Relaxed structures: YPtGa4

One point defect at a time was put into YPtGa4: Ga vacancy (6-fold site); Y-on-Ga antisite (5-fold site). The perfect cell has 24 atoms. Its lattice was held, and the atoms relaxed.

YPtGa4 (P21/m), relaxed in r2SCAN:
{"group": "P2_1/m", "cell": {"a": 4.238, "b": 6.697, "c": 7.956, "beta": 105.45}, "sites": [["Ga", "2a", 0, 0, 0], ["Ga", "2e", 0.4411, 0.25, 0.8794], ["Ga", "4f", 0.1772, 0.5497, 0.355], ["Pt", "2e", 0.2798, 0.25, 0.5589], ["Y", "2e", 0.3756, 0.75, 0.7515]]}

YPtGa4 (P21/m), relaxed in PBEsol:
{"group": "P2_1/m", "cell": {"a": 4.228, "b": 6.621, "c": 7.92, "beta": 105.48}, "sites": [["Ga", "2a", 0, 0, 0], ["Ga", "2e", 0.4399, 0.75, 0.8822], ["Ga", "4f", 0.1771, 0.0489, 0.3536], ["Pt", "2e", 0.2798, 0.75, 0.5604], ["Y", "2e", 0.3747, 0.25, 0.7491]]}

A neutral Ga vacancy (6-fold site) in YPtGa4 (P21/m), 24-atom cell, relaxed in r2SCAN:
{"group": "P-1", "cell": {"a": 7.925, "b": 7.925, "c": 7.956, "alpha": 98.19, "beta": 98.19, "gamma": 115.34}, "sites": [["Ga", "1d", 0.5, 0, 0], ["Ga", "2i", 0.0824, 0.8044, 0.8822], ["Ga", "2i", 0.1077, 0.5651, 0.3514], ["Ga", "2i", 0.1873, 0.1366, 0.6502], ["Ga", "2i", 0.2421, 0.2526, 0.9956], ["Ga", "2i", 0.3146, 0.3657, 0.361], ["Ga", "2i", 0.3589, 0.6389, 0.1169], ["Ga", "2i", 0.3848, 0.9347, 0.6434], ["Pt", "2i", 0.0144, 0.7672, 0.5608], ["Pt", "2i", 0.4851, 0.7356, 0.4364], ["Y", "2i", 0.191, 0.946, 0.253], ["Y", "2i", 0.3198, 0.5651, 0.7481]]}

A neutral Ga vacancy (6-fold site) in YPtGa4 (P21/m), 24-atom cell, relaxed in PBEsol:
{"group": "P-1", "cell": {"a": 7.856, "b": 7.856, "c": 7.92, "alpha": 98.26, "beta": 98.26, "gamma": 114.89}, "sites": [["Ga", "1d", 0.5, 0, 0], ["Ga", "2i", 0.0841, 0.805, 0.8859], ["Ga", "2i", 0.1056, 0.5651, 0.3485], ["Ga", "2i", 0.1877, 0.1372, 0.6505], ["Ga", "2i", 0.2455, 0.2495, 0.9951], ["Ga", "2i", 0.3148, 0.3649, 0.3595], ["Ga", "2i", 0.3579, 0.6391, 0.1131], ["Ga", "2i", 0.3858, 0.9345, 0.6456], ["Pt", "2i", 0.0145, 0.7672, 0.5626], ["Pt", "2i", 0.4832, 0.7349, 0.4345], ["Y", "2i", 0.1907, 0.947, 0.256], ["Y", "2i", 0.3198, 0.5632, 0.7454]]}

A neutral Y-on-Ga antisite (5-fold site) in YPtGa4 (P21/m), 24-atom cell, relaxed in r2SCAN:
24
Lattice="4.2379 0 6.6966 -4.2379 0 6.6966 2.119 -7.6687 0" pbc="T T T"
Ga 0.078 -2.774 3.06
Ga 0.09 -0.148 3.084
Y 2.11 -5.051 3.703
Ga 4.338 -6.703 4.942
Ga -0.11 -6.746 4.958
Y -2.109 -1.916 5.031
Y 2.112 -1.829 5.107
Pt -0.081 -4.255 5.172
Pt 4.298 -4.229 5.186
Ga 2.109 -7.573 6.487
Ga -2.13 -5.113 6.451
Ga 2.109 -4.687 6.466
Ga 0.038 -2.618 7.086
Ga 4.208 -2.619 7.116
Y 0.146 -5.848 8.23
Y 4.067 -5.82 8.238
Pt -2.102 -3.403 8.233
Ga -1.988 -0.96 8.309
Ga 2.001 -0.922 8.385
Pt 2.111 -3.338 8.52
Ga -0.067 -2.778 9.773
Ga -0.017 -0.064 10.116
Ga 2.101 -4.928 10.446
Ga -0.005 -0.034 13.316

A neutral Y-on-Ga antisite (5-fold site) in YPtGa4 (P21/m), 24-atom cell, relaxed in PBEsol:
24
Lattice="4.2275 0 6.6215 -4.2275 0 6.6215 2.1138 -7.6328 0" pbc="T T T"
Ga 0.074 -2.762 3.039
Ga 0.065 -0.144 3.118
Y 2.107 -5.01 3.635
Ga -0.067 -6.741 4.866
Ga 4.295 -6.694 4.872
Y -2.113 -1.934 4.983
Y 2.114 -1.841 5.047
Pt -0.075 -4.258 5.115
Pt 4.288 -4.227 5.123
Ga 2.108 -7.545 6.428
Ga -2.124 -5.093 6.39
Ga 2.109 -4.698 6.383
Ga 0.043 -2.595 6.997
Ga 4.188 -2.604 7.029
Y 0.148 -5.784 8.145
Pt -2.101 -3.349 8.131
Y 4.06 -5.772 8.154
Ga -2.003 -0.914 8.217
Ga 2.01 -0.899 8.29
Pt 2.107 -3.317 8.419
Ga -0.067 -2.758 9.664
Ga -0.02 -0.066 9.995
Ga 2.101 -4.925 10.326
Ga 0.004 -0.03 13.17
